Trigonal Hf4Cr2CN from first principles

This crystal was built from Ti4Cr2CN (P-3m1; itself made from Ti2AlN by substitution) by replacing Ti by Hf.

How was it computed?
PBE: plane-wave DFT (Quantum ESPRESSO), gave the structure
PET-OMat-S: machine-learned potential, relaxed for itself

Computing times, on virtual CPUs of a shared server
Method | k-points | One run
PBE (Quantum ESPRESSO) | 15×15×3 | 4.2 min on 16 CPUs
TPSS (VASP) | 15×15×3 | not given
PET-OMat-S | n/a | under 1 s on 1 CPU
One run is the wall time to compute the 8-atom cell from scratch, at fixed geometry with those k-points, plus any analysis of its bands, orbitals and charges, which differs between methods.

The formation energy's elemental references include diamond-cubic C. The density of states is a broadened average over interpolated bands, and can be 20% or more from the value at the Fermi level itself. The spins were started parallel, and another order may lie lower.

Where are the atoms?
The crystal is trigonal, P-3m1 (No. 164), with a = 3.175 Å, c = 14.296 Å. Its sites are C 1a (0, 0, 0); N 1b (0, 0, 1/2); Hf 2d (2/3, 1/3, 0.0932), 2d (2/3, 1/3, 0.4063); Cr 2d (1/3, 2/3, 0.2525).

What does the calculation predict?
Property | Method and value
Formation energy (eV/atom) | PBE gives −0.435, PET-OMat-S gives −0.463
Spin moment per atom (μB) | PBE gives 0.58
Volume per atom (Å³) | PBE gives 15.60, PET-OMat-S gives 15.65
Bulk modulus (GPa) | PET-OMat-S gives 160
Density of states at E_F (states/eV per atom) | PBE gives 0.61

It has no band gap in PBE, and the states at the Fermi level are mainly Cr d and Hf d.

What is known of its stability?
At 0 K, PET-OMat-S finds no imaginary vibration in a supercell of 32 atoms.